Relaxed structures: Ca2MgNBi

In Ca2MgNBi, every Bi atom was replaced by P, As or Sb. Each began in the structure of Ca2MgNBi, and the atoms and the lattice relaxed within its symmetry.

Ca2MgNBi (P4/mmm), relaxed in MS1 (VASP):
{"group": "P4/mmm", "cell": {"a": 4.984, "c": 4.365}, "sites": [["Bi", "1c", 0.5, 0.5, 0], ["Ca", "2e", 0, 0.5, 0.5], ["Mg", "1a", 0, 0, 0], ["N", "1b", 0, 0, 0.5]]}

Ca2MgNBi (P4/mmm), relaxed in MS2 (GPAW):
{"group": "P4/mmm", "cell": {"a": 4.94, "c": 4.358}, "sites": [["Bi", "1c", 0.5, 0.5, 0], ["Ca", "2e", 0, 0.5, 0.5], ["Mg", "1a", 0, 0, 0], ["N", "1b", 0, 0, 0.5]]}

Ca2MgNBi (P4/mmm), relaxed in revPBE0 (VASP):
{"group": "P4/mmm", "cell": {"a": 4.969, "c": 4.385}, "sites": [["Bi", "1c", 0.5, 0.5, 0], ["Ca", "2e", 0, 0.5, 0.5], ["Mg", "1a", 0, 0, 0], ["N", "1b", 0, 0, 0.5]]}

Ca2MgNBi (P4/mmm), relaxed in vdW-DF (SIESTA):
{"group": "P4/mmm", "cell": {"a": 5.017, "c": 4.452}, "sites": [["Bi", "1c", 0.5, 0.5, 0], ["Ca", "2e", 0, 0.5, 0.5], ["Mg", "1a", 0, 0, 0], ["N", "1b", 0, 0, 0.5]]}

Ca2MgNP (P4/mmm), unstable to distortion according to a learned potential, relaxed in r2SCAN (VASP):
{"group": "P4/mmm", "cell": {"a": 4.764, "c": 4.119}, "sites": [["Ca", "2e", 0, 0.5, 0.5], ["Mg", "1a", 0, 0, 0], ["N", "1b", 0, 0, 0.5], ["P", "1c", 0.5, 0.5, 0]]}

Ca2MgNP (P4/mmm), unstable to distortion according to a learned potential, relaxed in LDA (GPAW):
{"group": "P4/mmm", "cell": {"a": 4.671, "c": 4.065}, "sites": [["Ca", "2e", 0, 0.5, 0.5], ["Mg", "1a", 0, 0, 0], ["N", "1b", 0, 0, 0.5], ["P", "1c", 0.5, 0.5, 0]]}

Ca2MgNP (P4/mmm), unstable to distortion according to a learned potential, relaxed in MS1 (VASP):
{"group": "P4/mmm", "cell": {"a": 4.799, "c": 4.13}, "sites": [["Ca", "2e", 0, 0.5, 0.5], ["Mg", "1a", 0, 0, 0], ["N", "1b", 0, 0, 0.5], ["P", "1c", 0.5, 0.5, 0]]}

Ca2MgNP (P4/mmm), unstable to distortion according to a learned potential, relaxed in revPBE0 (VASP):
{"group": "P4/mmm", "cell": {"a": 4.782, "c": 4.147}, "sites": [["Ca", "2e", 0, 0.5, 0.5], ["Mg", "1a", 0, 0, 0], ["N", "1b", 0, 0, 0.5], ["P", "1c", 0.5, 0.5, 0]]}

Ca2MgNP (P4/mmm), unstable to distortion according to a learned potential, relaxed in vdW-DF (SIESTA):
{"group": "P4/mmm", "cell": {"a": 4.829, "c": 4.205}, "sites": [["Ca", "2e", 0, 0.5, 0.5], ["Mg", "1a", 0, 0, 0], ["N", "1b", 0, 0, 0.5], ["P", "1c", 0.5, 0.5, 0]]}

Ca2MgNAs (P4/mmm), unstable to distortion according to a learned potential, relaxed in LDA (GPAW):
{"group": "P4/mmm", "cell": {"a": 4.708, "c": 4.111}, "sites": [["As", "1c", 0.5, 0.5, 0], ["Ca", "2e", 0, 0.5, 0.5], ["Mg", "1a", 0, 0, 0], ["N", "1b", 0, 0, 0.5]]}

Ca2MgNAs (P4/mmm), unstable to distortion according to a learned potential, relaxed in MS1 (VASP):
{"group": "P4/mmm", "cell": {"a": 4.845, "c": 4.177}, "sites": [["As", "1c", 0.5, 0.5, 0], ["Ca", "2e", 0, 0.5, 0.5], ["Mg", "1a", 0, 0, 0], ["N", "1b", 0, 0, 0.5]]}

Ca2MgNAs (P4/mmm), unstable to distortion according to a learned potential, relaxed in vdW-DF (SIESTA):
{"group": "P4/mmm", "cell": {"a": 4.875, "c": 4.262}, "sites": [["As", "1c", 0.5, 0.5, 0], ["Ca", "2e", 0, 0.5, 0.5], ["Mg", "1a", 0, 0, 0], ["N", "1b", 0, 0, 0.5]]}

Ca2MgNSb (P4/mmm), relaxed in LDA (GPAW):
{"group": "P4/mmm", "cell": {"a": 4.8, "c": 4.24}, "sites": [["Ca", "2e", 0, 0.5, 0.5], ["Mg", "1a", 0, 0, 0], ["N", "1b", 0, 0, 0.5], ["Sb", "1c", 0.5, 0.5, 0]]}

Ca2MgNSb (P4/mmm), relaxed in MS1 (VASP):
{"group": "P4/mmm", "cell": {"a": 4.947, "c": 4.318}, "sites": [["Ca", "2e", 0, 0.5, 0.5], ["Mg", "1a", 0, 0, 0], ["N", "1b", 0, 0, 0.5], ["Sb", "1c", 0.5, 0.5, 0]]}

Ca2MgNSb (P4/mmm), relaxed in MS2 (GPAW):
{"group": "P4/mmm", "cell": {"a": 4.9, "c": 4.31}, "sites": [["Ca", "2e", 0, 0.5, 0.5], ["Mg", "1a", 0, 0, 0], ["N", "1b", 0, 0, 0.5], ["Sb", "1c", 0.5, 0.5, 0]]}

Ca2MgNSb (P4/mmm), relaxed in revPBE0 (VASP):
{"group": "P4/mmm", "cell": {"a": 4.927, "c": 4.331}, "sites": [["Ca", "2e", 0, 0.5, 0.5], ["Mg", "1a", 0, 0, 0], ["N", "1b", 0, 0, 0.5], ["Sb", "1c", 0.5, 0.5, 0]]}

Ca2MgNSb (P4/mmm), relaxed in vdW-DF (SIESTA):
{"group": "P4/mmm", "cell": {"a": 4.973, "c": 4.4}, "sites": [["Ca", "2e", 0, 0.5, 0.5], ["Mg", "1a", 0, 0, 0], ["N", "1b", 0, 0, 0.5], ["Sb", "1c", 0.5, 0.5, 0]]}

Ca2MgNSb (P4/mmm), held on the lattice of Ca2MgNBi, relaxed in r2SCAN (VASP):
{"group": "P4/mmm", "cell": {"a": 4.948, "c": 4.349}, "sites": [["Ca", "2e", 0, 0.5, 0.5], ["Mg", "1a", 0, 0, 0], ["N", "1b", 0, 0, 0.5], ["Sb", "1c", 0.5, 0.5, 0]]}

Ca2MgNSb (P4/mmm), held on the lattice of Ca2MgNBi, relaxed in PBEsol (VASP):
{"group": "P4/mmm", "cell": {"a": 4.895, "c": 4.346}, "sites": [["Ca", "2e", 0, 0.5, 0.5], ["Mg", "1a", 0, 0, 0], ["N", "1b", 0, 0, 0.5], ["Sb", "1c", 0.5, 0.5, 0]]}

Ca2MgNSb (P4/mmm), held on the lattice of Ca2MgNBi, relaxed in LDA (GPAW):
{"group": "P4/mmm", "cell": {"a": 4.837, "c": 4.291}, "sites": [["Ca", "2e", 0, 0.5, 0.5], ["Mg", "1a", 0, 0, 0], ["N", "1b", 0, 0, 0.5], ["Sb", "1c", 0.5, 0.5, 0]]}

Ca2MgNSb (P4/mmm), held on the lattice of Ca2MgNBi, relaxed in MS1 (VASP):
{"group": "P4/mmm", "cell": {"a": 4.984, "c": 4.365}, "sites": [["Ca", "2e", 0, 0.5, 0.5], ["Mg", "1a", 0, 0, 0], ["N", "1b", 0, 0, 0.5], ["Sb", "1c", 0.5, 0.5, 0]]}

Ca2MgNSb (P4/mmm), held on the lattice of Ca2MgNBi, relaxed in revPBE0 (VASP):
{"group": "P4/mmm", "cell": {"a": 4.968, "c": 4.383}, "sites": [["Ca", "2e", 0, 0.5, 0.5], ["Mg", "1a", 0, 0, 0], ["N", "1b", 0, 0, 0.5], ["Sb", "1c", 0.5, 0.5, 0]]}

Ca2MgNSb (P4/mmm), held on the lattice of Ca2MgNBi, relaxed in HSE06 (VASP):
{"group": "P4/mmm", "cell": {"a": 4.942, "c": 4.357}, "sites": [["Ca", "2e", 0, 0.5, 0.5], ["Mg", "1a", 0, 0, 0], ["N", "1b", 0, 0, 0.5], ["Sb", "1c", 0.5, 0.5, 0]]}

Ca2MgNSb (P4/mmm), held on the lattice of Ca2MgNBi, relaxed in vdW-DF (SIESTA):
{"group": "P4/mmm", "cell": {"a": 5.017, "c": 4.452}, "sites": [["Ca", "2e", 0, 0.5, 0.5], ["Mg", "1a", 0, 0, 0], ["N", "1b", 0, 0, 0.5], ["Sb", "1c", 0.5, 0.5, 0]]}
